Relaxed structures: WSi2

In WSi2, a fraction x of the W atoms was replaced by Mo. Every composition used one cell of 6 atoms with 2 of these sites, and the atoms and the lattice relaxed.

WSi2 (Fmmm), relaxed in PBEsol (VASP):
{"group": "Fmmm", "cell": {"a": 4.531, "b": 4.532, "c": 7.819}, "sites": [["Si", "8i", 0, 0, 0.3345], ["W", "4a", 0, 0, 0]]}

MoSi2 (I4/mmm), relaxed in PBEsol (VASP):
{"group": "I4/mmm", "cell": {"a": 3.192, "c": 7.824}, "sites": [["Mo", "2a", 0, 0, 0], ["Si", "4e", 0, 0, 0.3351]]}
